Relaxed structures: Ti8Al3

In Ti8Al3, one Al atom in 9 (next to 12 Ti) was replaced by Zn, Ga or In. All runs used one cell of 33 atoms, in which the atoms and the lattice relaxed.

Ti8Al3 (C2/m), relaxed in r2SCAN+D3(BJ)-ATM:
{"group": "C2/m", "cell": {"a": 9.33, "b": 3.898, "c": 10.195, "beta": 103.56}, "sites": [["Al", "2a", 0, 0, 0], ["Al", "4i", 0.0906, 0, 0.6349], ["Ti", "4i", 0.0431, 0.5, 0.817], ["Ti", "4i", 0.1378, 0.5, 0.4534], ["Ti", "4i", 0.187, 0, 0.2705], ["Ti", "4i", 0.228, 0.5, 0.0891]]}

Ti8Al3 (C2/m), relaxed in HSE06:
{"group": "C2/m", "cell": {"a": 9.404, "b": 3.892, "c": 10.217, "beta": 103.37}, "sites": [["Al", "2a", 0, 0, 0], ["Al", "4i", 0.0907, 0, 0.6353], ["Ti", "4i", 0.0439, 0.5, 0.8175], ["Ti", "4i", 0.1387, 0.5, 0.4539], ["Ti", "4i", 0.1888, 0, 0.2712], ["Ti", "4i", 0.2279, 0.5, 0.0889]]}

Ti8Al3 (C2/m), relaxed in HISS:
{"group": "C2/m", "cell": {"a": 9.458, "b": 3.855, "c": 10.192, "beta": 103.07}, "sites": [["Al", "2a", 0, 0, 0], ["Al", "4i", 0.0906, 0, 0.6353], ["Ti", "4i", 0.0444, 0.5, 0.8172], ["Ti", "4i", 0.139, 0.5, 0.4537], ["Ti", "4i", 0.1905, 0, 0.2715], ["Ti", "4i", 0.2279, 0.5, 0.089]]}

Zn substituting for Al (next to 12 Ti) in Ti8Al3 (C2/m), 1 in 9, relaxed in r2SCAN:
{"group": "C2/m", "cell": {"a": 9.355, "b": 11.733, "c": 10.228, "beta": 103.58}, "sites": [["Al", "4g", 0, 0.333, 0], ["Al", "4i", 0.0908, 0, 0.6354], ["Al", "8j", 0.0906, 0.333, 0.6352], ["Ti", "4i", 0.0428, 0.5, 0.8178], ["Ti", "4i", 0.138, 0.5, 0.4544], ["Ti", "4i", 0.1875, 0, 0.2704], ["Ti", "4i", 0.2279, 0.5, 0.0886], ["Ti", "8j", 0.0436, 0.167, 0.8171], ["Ti", "8j", 0.138, 0.1662, 0.4529], ["Ti", "8j", 0.1868, 0.333, 0.2699], ["Ti", "8j", 0.2288, 0.1669, 0.0893], ["Zn", "2a", 0, 0, 0]]}

Zn substituting for Al (next to 12 Ti) in Ti8Al3 (C2/m), 1 in 9, relaxed in PBEsol:
{"group": "C2/m", "cell": {"a": 9.233, "b": 11.661, "c": 10.151, "beta": 103.8}, "sites": [["Al", "4g", 0, 0.3331, 0], ["Al", "4i", 0.0909, 0, 0.636], ["Al", "8j", 0.0907, 0.3331, 0.6358], ["Ti", "4i", 0.0422, 0.5, 0.818], ["Ti", "4i", 0.1381, 0.5, 0.4544], ["Ti", "4i", 0.1864, 0, 0.2698], ["Ti", "4i", 0.2281, 0.5, 0.0884], ["Ti", "8j", 0.0432, 0.1671, 0.8174], ["Ti", "8j", 0.138, 0.1662, 0.4528], ["Ti", "8j", 0.186, 0.333, 0.2696], ["Ti", "8j", 0.2285, 0.1667, 0.0892], ["Zn", "2a", 0, 0, 0]]}

Zn substituting for Al (next to 12 Ti) in Ti8Al3 (C2/m), 1 in 9, relaxed in r2SCAN+D3(BJ)-ATM:
{"group": "C2/m", "cell": {"a": 9.312, "b": 11.68, "c": 10.183, "beta": 103.59}, "sites": [["Al", "4g", 0, 0.333, 0], ["Al", "4i", 0.0908, 0, 0.6354], ["Al", "8j", 0.0906, 0.333, 0.6352], ["Ti", "4i", 0.0427, 0.5, 0.8177], ["Ti", "4i", 0.1379, 0.5, 0.4543], ["Ti", "4i", 0.1874, 0, 0.2704], ["Ti", "4i", 0.2279, 0.5, 0.0885], ["Ti", "8j", 0.0435, 0.167, 0.817], ["Ti", "8j", 0.1379, 0.1662, 0.4528], ["Ti", "8j", 0.1867, 0.333, 0.2699], ["Ti", "8j", 0.2287, 0.1668, 0.0893], ["Zn", "2a", 0, 0, 0]]}

Zn substituting for Al (next to 12 Ti) in Ti8Al3 (C2/m), 1 in 9, relaxed in HSE06:
{"group": "C2/m", "cell": {"a": 9.379, "b": 11.679, "c": 10.218, "beta": 103.44}, "sites": [["Al", "4g", 0, 0.3324, 0], ["Al", "4i", 0.0912, 0, 0.6359], ["Al", "8j", 0.0909, 0.333, 0.6355], ["Ti", "4i", 0.0435, 0.5, 0.8194], ["Ti", "4i", 0.1386, 0.5, 0.455], ["Ti", "4i", 0.1896, 0, 0.2722], ["Ti", "4i", 0.2258, 0.5, 0.0883], ["Ti", "8j", 0.0447, 0.1676, 0.8166], ["Ti", "8j", 0.1388, 0.166, 0.4531], ["Ti", "8j", 0.1879, 0.3327, 0.2705], ["Ti", "8j", 0.2298, 0.1671, 0.0896], ["Zn", "2a", 0, 0, 0]]}

Zn substituting for Al (next to 12 Ti) in Ti8Al3 (C2/m), 1 in 9, relaxed in HISS:
{"group": "C2/m", "cell": {"a": 9.414, "b": 11.587, "c": 10.198, "beta": 103.23}, "sites": [["Al", "4g", 0, 0.3321, 0], ["Al", "4i", 0.0911, 0, 0.636], ["Al", "8j", 0.0907, 0.3328, 0.6355], ["Ti", "4i", 0.0437, 0.5, 0.8195], ["Ti", "4i", 0.1386, 0.5, 0.4548], ["Ti", "4i", 0.1921, 0, 0.2731], ["Ti", "4i", 0.2249, 0.5, 0.088], ["Ti", "8j", 0.0449, 0.1673, 0.8168], ["Ti", "8j", 0.1392, 0.1658, 0.4529], ["Ti", "8j", 0.1896, 0.3326, 0.2705], ["Ti", "8j", 0.2304, 0.167, 0.0898], ["Zn", "2a", 0, 0, 0]]}

Ga substituting for Al (next to 12 Ti) in Ti8Al3 (C2/m), 1 in 9, relaxed in r2SCAN:
{"group": "C2/m", "cell": {"a": 9.377, "b": 11.724, "c": 10.219, "beta": 103.48}, "sites": [["Al", "4g", 0, 0.3337, 0], ["Al", "4i", 0.0908, 0, 0.6348], ["Al", "8j", 0.0904, 0.333, 0.6352], ["Ga", "2a", 0, 0, 0], ["Ti", "4i", 0.0424, 0.5, 0.8171], ["Ti", "4i", 0.138, 0.5, 0.4541], ["Ti", "4i", 0.1878, 0, 0.2699], ["Ti", "4i", 0.2283, 0.5, 0.0883], ["Ti", "8j", 0.043, 0.1665, 0.8176], ["Ti", "8j", 0.1379, 0.1664, 0.453], ["Ti", "8j", 0.1874, 0.3332, 0.2699], ["Ti", "8j", 0.2286, 0.1666, 0.089]]}

Ga substituting for Al (next to 12 Ti) in Ti8Al3 (C2/m), 1 in 9, relaxed in PBEsol:
{"group": "C2/m", "cell": {"a": 9.249, "b": 11.657, "c": 10.148, "beta": 103.74}, "sites": [["Al", "4g", 0, 0.3337, 0], ["Al", "4i", 0.0908, 0, 0.6354], ["Al", "8j", 0.0905, 0.3331, 0.6358], ["Ga", "2a", 0, 0, 0], ["Ti", "4i", 0.042, 0.5, 0.8172], ["Ti", "4i", 0.1381, 0.5, 0.454], ["Ti", "4i", 0.1865, 0, 0.2693], ["Ti", "4i", 0.2287, 0.5, 0.0883], ["Ti", "8j", 0.0426, 0.1665, 0.8179], ["Ti", "8j", 0.138, 0.1665, 0.453], ["Ti", "8j", 0.1864, 0.3332, 0.2696], ["Ti", "8j", 0.2283, 0.1664, 0.0888]]}

Ga substituting for Al (next to 12 Ti) in Ti8Al3 (C2/m), 1 in 9, relaxed in r2SCAN+D3(BJ)-ATM:
{"group": "C2/m", "cell": {"a": 9.333, "b": 11.673, "c": 10.175, "beta": 103.49}, "sites": [["Al", "4g", 0, 0.3337, 0], ["Al", "4i", 0.0907, 0, 0.6348], ["Al", "8j", 0.0903, 0.333, 0.6352], ["Ga", "2a", 0, 0, 0], ["Ti", "4i", 0.0423, 0.5, 0.817], ["Ti", "4i", 0.1379, 0.5, 0.4541], ["Ti", "4i", 0.1877, 0, 0.2699], ["Ti", "4i", 0.2283, 0.5, 0.0883], ["Ti", "8j", 0.043, 0.1665, 0.8175], ["Ti", "8j", 0.1378, 0.1664, 0.4529], ["Ti", "8j", 0.1873, 0.3332, 0.2699], ["Ti", "8j", 0.2285, 0.1665, 0.089]]}

Ga substituting for Al (next to 12 Ti) in Ti8Al3 (C2/m), 1 in 9, relaxed in HSE06:
{"group": "C2/m", "cell": {"a": 9.412, "b": 11.655, "c": 10.199, "beta": 103.28}, "sites": [["Al", "4g", 0, 0.3334, 0], ["Al", "4i", 0.0909, 0, 0.6351], ["Al", "8j", 0.0904, 0.333, 0.6355], ["Ga", "2a", 0, 0, 0], ["Ti", "4i", 0.0429, 0.5, 0.8181], ["Ti", "4i", 0.1389, 0.5, 0.4547], ["Ti", "4i", 0.1901, 0, 0.2711], ["Ti", "4i", 0.2271, 0.5, 0.0879], ["Ti", "8j", 0.044, 0.1668, 0.8176], ["Ti", "8j", 0.1388, 0.1663, 0.4532], ["Ti", "8j", 0.1891, 0.3331, 0.2705], ["Ti", "8j", 0.2292, 0.1667, 0.0891]]}

Ga substituting for Al (next to 12 Ti) in Ti8Al3 (C2/m), 1 in 9, relaxed in HISS:
{"group": "C2/m", "cell": {"a": 9.453, "b": 11.551, "c": 10.18, "beta": 103.05}, "sites": [["Al", "4g", 0, 0.3332, 0], ["Al", "4i", 0.0909, 0, 0.6352], ["Al", "8j", 0.0903, 0.3328, 0.6356], ["Ga", "2a", 0, 0, 0], ["Ti", "4i", 0.0435, 0.5, 0.8179], ["Ti", "4i", 0.139, 0.5, 0.4544], ["Ti", "4i", 0.1921, 0, 0.272], ["Ti", "4i", 0.2264, 0.5, 0.0879], ["Ti", "8j", 0.0446, 0.1668, 0.8174], ["Ti", "8j", 0.1391, 0.1662, 0.4529], ["Ti", "8j", 0.1905, 0.3331, 0.2707], ["Ti", "8j", 0.2296, 0.1666, 0.0894]]}

In substituting for Al (next to 12 Ti) in Ti8Al3 (C2/m), 1 in 9, relaxed in r2SCAN:
{"group": "C2/m", "cell": {"a": 9.428, "b": 11.767, "c": 10.256, "beta": 103.43}, "sites": [["Al", "4g", 0, 0.3317, 0], ["Al", "4i", 0.0915, 0, 0.6351], ["Al", "8j", 0.0904, 0.3334, 0.6336], ["In", "2a", 0, 0, 0], ["Ti", "4i", 0.0422, 0.5, 0.8183], ["Ti", "4i", 0.1377, 0.5, 0.4545], ["Ti", "4i", 0.1918, 0, 0.2746], ["Ti", "4i", 0.2216, 0.5, 0.0881], ["Ti", "8j", 0.0444, 0.1698, 0.8119], ["Ti", "8j", 0.1383, 0.1656, 0.4533], ["Ti", "8j", 0.1863, 0.3328, 0.2704], ["Ti", "8j", 0.2337, 0.1682, 0.0917]]}

In substituting for Al (next to 12 Ti) in Ti8Al3 (C2/m), 1 in 9, relaxed in PBEsol:
{"group": "C2/m", "cell": {"a": 9.302, "b": 11.703, "c": 10.181, "beta": 103.7}, "sites": [["Al", "4g", 0, 0.3316, 0], ["Al", "4i", 0.0915, 0, 0.6356], ["Al", "8j", 0.0903, 0.3335, 0.6339], ["In", "2a", 0, 0, 0], ["Ti", "4i", 0.0416, 0.5, 0.8183], ["Ti", "4i", 0.138, 0.5, 0.4546], ["Ti", "4i", 0.1908, 0, 0.2743], ["Ti", "4i", 0.2217, 0.5, 0.0881], ["Ti", "8j", 0.044, 0.1699, 0.8118], ["Ti", "8j", 0.1384, 0.1657, 0.4532], ["Ti", "8j", 0.1855, 0.3329, 0.2701], ["Ti", "8j", 0.2336, 0.1682, 0.0917]]}

In substituting for Al (next to 12 Ti) in Ti8Al3 (C2/m), 1 in 9, relaxed in r2SCAN+D3(BJ)-ATM:
{"group": "C2/m", "cell": {"a": 9.385, "b": 11.716, "c": 10.212, "beta": 103.44}, "sites": [["Al", "4g", 0, 0.3316, 0], ["Al", "4i", 0.0914, 0, 0.635], ["Al", "8j", 0.0902, 0.3334, 0.6334], ["In", "2a", 0, 0, 0], ["Ti", "4i", 0.0421, 0.5, 0.8182], ["Ti", "4i", 0.1376, 0.5, 0.4544], ["Ti", "4i", 0.1918, 0, 0.2746], ["Ti", "4i", 0.2216, 0.5, 0.0881], ["Ti", "8j", 0.0443, 0.1698, 0.8118], ["Ti", "8j", 0.1382, 0.1656, 0.4532], ["Ti", "8j", 0.1862, 0.3329, 0.2704], ["Ti", "8j", 0.2336, 0.1682, 0.0918]]}

In substituting for Al (next to 12 Ti) in Ti8Al3 (C2/m), 1 in 9, relaxed in HSE06:
{"group": "C2/m", "cell": {"a": 9.471, "b": 11.679, "c": 10.236, "beta": 103.17}, "sites": [["Al", "4g", 0, 0.3312, 0], ["Al", "4i", 0.0914, 0, 0.6354], ["Al", "8j", 0.0904, 0.3333, 0.6341], ["In", "2a", 0, 0, 0], ["Ti", "4i", 0.0428, 0.5, 0.8202], ["Ti", "4i", 0.1389, 0.5, 0.4554], ["Ti", "4i", 0.1942, 0, 0.2754], ["Ti", "4i", 0.2203, 0.5, 0.0875], ["Ti", "8j", 0.0453, 0.17, 0.8118], ["Ti", "8j", 0.1391, 0.1654, 0.4533], ["Ti", "8j", 0.1884, 0.3324, 0.2706], ["Ti", "8j", 0.235, 0.1679, 0.0919]]}

In substituting for Al (next to 12 Ti) in Ti8Al3 (C2/m), 1 in 9, relaxed in HISS:
{"group": "C2/m", "cell": {"a": 9.494, "b": 11.605, "c": 10.218, "beta": 103.01}, "sites": [["Al", "4g", 0, 0.3309, 0], ["Al", "4i", 0.0911, 0, 0.6357], ["Al", "8j", 0.0902, 0.3332, 0.6343], ["In", "2a", 0, 0, 0], ["Ti", "4i", 0.0433, 0.5, 0.8207], ["Ti", "4i", 0.1391, 0.5, 0.4547], ["Ti", "4i", 0.1961, 0, 0.2761], ["Ti", "4i", 0.2201, 0.5, 0.0875], ["Ti", "8j", 0.0452, 0.17, 0.8123], ["Ti", "8j", 0.1395, 0.1655, 0.4532], ["Ti", "8j", 0.1901, 0.3322, 0.2709], ["Ti", "8j", 0.2352, 0.1677, 0.092]]}
